TiNb2Rh3 (P4/mmm)

This crystal was modelled from TaNb2Rh3 (P4/mmm) by replacing Ta by Ti.

r2SCAN: meta-GGA DFT (our DFT code), gave the structure
PBEsol: plane-wave DFT (our DFT code), relaxed for itself
SevenNet-l3i5: machine-learned potential, relaxed for itself
LDA: plane-wave DFT (Quantum ESPRESSO), at the r2SCAN geometry

Computing times, on virtual CPUs of a shared Intel Xeon server
Method | k-points | One run
r2SCAN (our DFT code) | 13×13×3 | 2.6 min on 1 CPU
PBEsol (our DFT code) | 13×13×3 | 2 min on 1 CPU
LDA (Quantum ESPRESSO) | 13×13×3 | not given
r2SCAN+rVV10 (our DFT code) | 13×13×3 | 96 s on 1 CPU
SevenNet-l3i5 | n/a | 1.1 s on 1 CPU
One run is the wall time to compute the 6-atom cell from scratch, at fixed geometry with those k-points, plus any analysis of its bands, orbitals and charges, which differs between methods.

The density of states is a broadened average over interpolated bands, and can be 20% or more from the value at the Fermi level itself.

The crystal is tetragonal (P4/mmm). Its primitive cell in extended XYZ format, in Å:
6
Lattice="2.8937 0 0 0 2.8937 0 0 0 10.9917" pbc="T T T"
Nb 0 0 3.603
Nb 0 0 7.389
Rh 1.447 1.447 5.496
Rh 1.447 1.447 1.606
Rh 1.447 1.447 9.386
Ti 0 0 0

Property | r2SCAN | PBEsol | SevenNet-l3i5 | LDA
Formation energy (eV/atom) | −0.586 | −0.545 | −0.523 | n/a
Volume per atom (Å³) | 15.34 | 15.03 | 15.70 | n/a
Bulk modulus (GPa) | n/a | 234 | 222 | n/a
Density of states at E_F (states/eV per atom) | 0.70 | 0.75 | n/a | 0.77
Shear modulus (GPa) | n/a | 81 | 38 | n/a
Debye temperature from elasticity (K) | n/a | 387 | 271 | n/a
Highest phonon at Γ (cm⁻¹) | 287 | 283 | 257 | n/a

It has no band gap in r2SCAN, and the states at the Fermi level are mainly Nb d and Rh d.

At 0 K, r2SCAN finds no imaginary vibration at the zone centre, though SevenNet-l3i5 finds it unstable, with imaginary vibration in a supercell of 24 atoms (down to 78i cm⁻¹).